Relaxed structures: SmRhO3

Films of SmRhO3 with (001) faces were cut to different thicknesses. Each has the bulk's composition, and bare surfaces. The in-plane lattice was held at the bulk's, and all atoms relaxed.

SmRhO3 (Pnma), spin-polarized, relaxed in PBEsol:
{"group": "Pnma", "cell": {"a": 5.715, "b": 7.659, "c": 5.318}, "sites": [["O", "4c", 0.0377, 0.75, 0.1133], ["O", "8d", 0.1951, 0.5544, 0.6853], ["Rh", "4a", 0, 0, 0], ["Sm", "4c", 0.0736, 0.25, 0.476]]}

The (001) surface of SmRhO3 (Pnma), 5.3 Å film, spin-polarized, relaxed in PBEsol:
20
Lattice="5.7147 0 0 0 7.6588 0 0 0 17.6304" pbc="T T F"
O 1.796 0.193 6.627
O 1.796 3.636 6.627
O 0.226 5.744 7.001
Sm 2.508 5.744 7.272
Sm 2.967 1.915 7.476
Rh 0.136 3.885 7.636
Rh 0.136 7.604 7.636
O 5.373 1.915 7.914
O 3.96 4.133 8.243
O 3.96 7.356 8.243
O 1.103 4.133 9.387
O 1.103 7.356 9.387
O 2.516 1.915 9.716
Rh 2.994 3.885 9.994
Rh 2.994 7.604 9.994
Sm 0.109 1.915 10.154
Sm 5.366 5.744 10.359
O 3.083 5.744 10.63
O 4.654 0.193 11.004
O 4.654 3.636 11.004

The (001) surface of SmRhO3 (Pnma), 8.0 Å film, spin-polarized, relaxed in PBEsol:
30
Lattice="5.7147 0 0 0 7.6588 0 0 0 20.2894" pbc="T T F"
O 1.83 0.186 6.652
O 1.83 3.644 6.652
O 0.211 5.744 6.988
Sm 3.062 1.915 7.356
Sm 2.523 5.744 7.393
Rh 0.124 3.872 7.612
Rh 0.124 7.616 7.612
O 5.383 1.915 7.874
O 3.971 4.235 8.449
O 3.971 7.253 8.449
O 1.097 4.214 9.306
O 1.097 7.275 9.306
O 2.622 1.915 9.529
Rh 2.857 0 10.145
Rh 2.857 3.829 10.145
Sm 5.314 5.744 10.117
Sm 0.401 1.915 10.172
O 3.092 5.744 10.761
O 4.617 0.384 10.984
O 4.617 3.445 10.984
O 1.743 0.406 11.84
O 1.743 3.424 11.84
O 0.332 5.744 12.415
Rh 5.59 0.043 12.678
Rh 5.59 3.786 12.678
Sm 3.192 1.915 12.896
Sm 2.653 5.744 12.934
O 5.503 1.915 13.301
O 3.885 4.015 13.637
O 3.885 7.473 13.637
